Relaxed structures: Sc2In2GaN5

One point defect at a time was put into Sc2In2GaN5: N vacancy (next to 6 In); Sc vacancy; In vacancy. The perfect cell has 30 atoms. Its lattice was held, and the atoms relaxed.

A neutral N vacancy (next to 6 In) in Sc2In2GaN5 (R-3m), 30-atom cell, relaxed in r2SCAN:
{"group": "C2/m", "cell": {"a": 5.556, "b": 9.623, "c": 13.002, "beta": 98.19}, "sites": [["Ga", "2a", 0, 0, 0], ["Ga", "4g", 0, 0.3329, 0], ["In", "4i", 0.2055, 0, 0.6064], ["In", "8j", 0.2005, 0.3349, 0.6064], ["N", "4h", 0, 0.1667, 0.5], ["N", "4i", 0.0942, 0, 0.2863], ["N", "4i", 0.1971, 0.5, 0.0909], ["N", "8j", 0.096, 0.3327, 0.2861], ["N", "8j", 0.197, 0.1667, 0.0909], ["Sc", "4i", 0.1038, 0.5, 0.812], ["Sc", "8j", 0.1037, 0.1667, 0.811]]}

A neutral N vacancy (next to 6 In) in Sc2In2GaN5 (R-3m), 30-atom cell, relaxed in PBEsol:
{"group": "C2/m", "cell": {"a": 5.542, "b": 9.599, "c": 12.931, "beta": 98.21}, "sites": [["Ga", "2a", 0, 0, 0], ["Ga", "4g", 0, 0.3328, 0], ["In", "4i", 0.2063, 0, 0.607], ["In", "8j", 0.2005, 0.3351, 0.6071], ["N", "4h", 0, 0.1668, 0.5], ["N", "4i", 0.0938, 0, 0.2852], ["N", "4i", 0.1973, 0.5, 0.0912], ["N", "8j", 0.0956, 0.3327, 0.2849], ["N", "8j", 0.197, 0.1668, 0.0913], ["Sc", "4i", 0.104, 0.5, 0.8126], ["Sc", "8j", 0.1038, 0.1666, 0.8113]]}

A neutral N vacancy (next to 6 In) in Sc2In2GaN5 (R-3m), 30-atom cell, relaxed in r2SCAN+rVV10:
{"group": "C2/m", "cell": {"a": 5.543, "b": 9.601, "c": 12.963, "beta": 98.19}, "sites": [["Ga", "2a", 0, 0, 0], ["Ga", "4g", 0, 0.3329, 0], ["In", "4i", 0.206, 0, 0.6061], ["In", "8j", 0.2003, 0.3351, 0.6062], ["N", "4h", 0, 0.1668, 0.5], ["N", "4i", 0.0944, 0, 0.2865], ["N", "4i", 0.1972, 0.5, 0.0909], ["N", "8j", 0.096, 0.3327, 0.2863], ["N", "8j", 0.197, 0.1667, 0.0909], ["Sc", "4i", 0.1038, 0.5, 0.812], ["Sc", "8j", 0.1037, 0.1667, 0.8109]]}

A neutral Sc vacancy in Sc2In2GaN5 (R-3m), 30-atom cell, spin-polarized, relaxed in r2SCAN:
29
Lattice="0 -5.556 0 -4.8116 -2.778 0 0 1.852 -12.8699" pbc="T T T"
N -3.208 -5.554 -11.745
N -1.601 -2.778 -11.598
N -0.002 0 -11.598
Sc -1.588 -4.621 -10.48
Sc -3.208 -1.869 -10.477
Sc -0.015 -1.843 -10.48
N -4.802 -6.481 -9.158
N -3.208 -3.698 -9.158
N -1.613 -0.925 -9.158
In -3.208 -5.546 -7.81
In -1.596 -2.782 -7.811
In -0.008 -0.004 -7.811
N -1.603 -4.63 -6.458
N -0.001 -1.852 -6.458
N -3.208 -1.852 -6.396
In -4.769 -6.507 -5.013
In -3.208 -3.656 -5.014
In -1.646 -0.951 -5.013
N -3.208 -5.441 -3.758
N -1.504 -2.838 -3.759
N -0.1 -0.06 -3.759
Sc -4.811 -4.631 -2.415
Sc -1.605 -4.631 -2.415
N -3.208 -3.831 -1.072
N -0.11 -3.64 -1.073
N -1.494 -0.862 -1.073
Ga -3.208 -5.653 -0.119
Ga -4.731 -2.731 -0.116
Ga -1.685 -2.731 -0.116

A neutral Sc vacancy in Sc2In2GaN5 (R-3m), 30-atom cell, spin-polarized, relaxed in PBEsol (doubtful):
29
Lattice="0 -5.5418 0 -4.7994 -2.7709 0 0 1.8473 -12.7988" pbc="T T T"
N -3.2 -5.541 -11.666
N -1.599 -2.775 -11.537
N -0.001 -0.004 -11.537
Sc -1.588 -4.615 -10.425
Sc -3.2 -1.864 -10.42
Sc -0.012 -1.844 -10.425
N -4.792 -6.471 -9.13
N -3.2 -3.694 -9.13
N -1.608 -0.929 -9.13
In -3.2 -5.536 -7.77
In -1.593 -2.777 -7.771
In -0.007 -0.006 -7.771
N -1.6 -4.62 -6.424
N -3.2 -1.849 -6.366
N 0 -1.849 -6.424
In -4.757 -6.489 -4.967
In -3.2 -3.644 -4.967
In -1.642 -0.947 -4.967
N -3.2 -5.425 -3.718
N -1.5 -2.826 -3.718
N -0.099 -0.055 -3.718
Sc -4.799 -4.616 -2.412
Sc -1.601 -4.616 -2.412
N -3.2 -3.816 -1.07
N -0.108 -3.629 -1.068
N -1.492 -0.858 -1.068
Ga -3.2 -5.627 -0.115
Ga -4.721 -2.722 -0.118
Ga -1.678 -2.722 -0.118

A neutral Sc vacancy in Sc2In2GaN5 (R-3m), 30-atom cell, spin-polarized, relaxed in r2SCAN+rVV10:
29
Lattice="0 -5.5429 0 -4.8003 -2.7714 0 0 1.8476 -12.8302" pbc="T T T"
N -3.2 -5.541 -11.702
N -1.597 -2.773 -11.577
N -0.003 -0.001 -11.577
Sc -1.587 -4.612 -10.444
Sc -3.2 -1.864 -10.446
Sc -0.013 -1.841 -10.444
N -4.792 -6.466 -9.132
N -3.2 -3.691 -9.132
N -1.609 -0.924 -9.132
In -3.2 -5.534 -7.784
In -1.593 -2.775 -7.785
In -0.008 -0.004 -7.785
N -1.599 -4.62 -6.433
N -3.2 -1.848 -6.382
N -0.001 -1.848 -6.433
In -4.758 -6.491 -4.997
In -3.2 -3.648 -4.998
In -1.642 -0.948 -4.997
N -3.2 -5.435 -3.741
N -1.508 -2.826 -3.742
N -0.092 -0.055 -3.742
Sc -1.6 -4.619 -2.409
Sc 0 -1.848 -2.409
N -3.2 -3.81 -1.072
N -0.101 -3.633 -1.075
N -1.499 -0.862 -1.075
Ga -3.2 -5.642 -0.116
Ga -4.724 -2.725 -0.111
Ga -1.677 -2.725 -0.111

A neutral In vacancy in Sc2In2GaN5 (R-3m), 30-atom cell, spin-polarized, relaxed in r2SCAN:
29
Lattice="0 -5.556 0 -4.8116 -2.778 0 0 1.852 -12.8699" pbc="T T T"
Ga -3.195 -3.711 -12.825
Ga 0 -3.69 -12.837
Ga -1.616 -0.933 -12.825
N -3.207 -5.554 -11.748
N -1.605 -2.776 -11.748
N 0 0 -11.74
Sc -1.559 -4.654 -10.355
Sc -3.252 -1.876 -10.355
Sc 0 -1.802 -10.354
N -3.131 -3.747 -9.259
N 0 -3.614 -9.258
N -1.681 -0.969 -9.259
In -3.208 -5.556 -7.867
In -1.604 -2.778 -7.867
N -1.749 -4.547 -6.379
N 0 -2.019 -6.38
N -3.062 -1.769 -6.379
In -3.241 -3.686 -5.074
In 0 -3.742 -5.074
In -1.571 -0.908 -5.074
N 0 -0.001 -3.751
N -3.209 -5.557 -3.659
N -1.603 -2.779 -3.659
Sc -1.624 -4.619 -2.418
Sc 0 -1.875 -2.409
Sc -3.188 -1.841 -2.418
N -3.212 -3.702 -1.193
N 0 -3.711 -1.193
N -1.6 -0.924 -1.193

A neutral In vacancy in Sc2In2GaN5 (R-3m), 30-atom cell, spin-polarized, relaxed in PBEsol (doubtful):
29
Lattice="0 -5.5418 0 -4.7994 -2.7709 0 0 1.8473 -12.7988" pbc="T T T"
Ga -3.189 -3.701 -12.766
Ga 0 -3.684 -12.771
Ga -1.611 -0.93 -12.766
N -3.199 -5.543 -11.67
N -1.6 -2.772 -11.67
N 0 -0.001 -11.666
Sc -1.557 -4.643 -10.299
Sc -3.242 -1.872 -10.299
Sc 0 -1.8 -10.301
N -3.133 -3.734 -9.223
N 0 -3.618 -9.221
N -1.667 -0.964 -9.223
In -3.2 -5.542 -7.808
In -1.6 -2.771 -7.808
N -1.726 -4.545 -6.34
N 0 -1.991 -6.341
N -3.074 -1.774 -6.34
In -3.238 -3.672 -5.073
In 0 -3.737 -5.073
In -1.561 -0.901 -5.073
N 0 0.001 -3.688
N -3.201 -5.54 -3.608
N -1.599 -2.769 -3.608
Sc -1.616 -4.609 -2.421
Sc 0 -1.865 -2.413
Sc -3.184 -1.838 -2.421
N -3.202 -3.692 -1.176
N 0 -3.698 -1.176
N -1.598 -0.921 -1.176

A neutral In vacancy in Sc2In2GaN5 (R-3m), 30-atom cell, spin-polarized, relaxed in r2SCAN+rVV10:
29
Lattice="0 -5.5429 0 -4.8003 -2.7714 0 0 1.8476 -12.8302" pbc="T T T"
Ga -3.189 -3.701 -12.788
Ga 0 -3.681 -12.798
Ga -1.612 -0.929 -12.788
N -3.199 -5.539 -11.706
N -1.601 -2.768 -11.706
N 0 0.001 -11.702
Sc -1.556 -4.642 -10.324
Sc -3.244 -1.87 -10.324
Sc 0 -1.796 -10.323
N -3.127 -3.734 -9.225
N 0 -3.609 -9.225
N -1.673 -0.963 -9.225
In -3.2 -5.543 -7.841
In -1.6 -2.771 -7.841
N -1.737 -4.542 -6.363
N 0 -2.005 -6.362
N -3.064 -1.771 -6.363
In -3.233 -3.678 -5.06
In 0 -3.734 -5.062
In -1.567 -0.907 -5.06
N -3.201 -5.545 -3.652
N -1.599 -2.773 -3.652
N 0 -0.003 -3.733
Sc -1.618 -4.61 -2.412
Sc 0 -1.87 -2.404
Sc -3.182 -1.839 -2.412
N -3.204 -3.695 -1.187
N 0 -3.704 -1.188
N -1.596 -0.923 -1.187
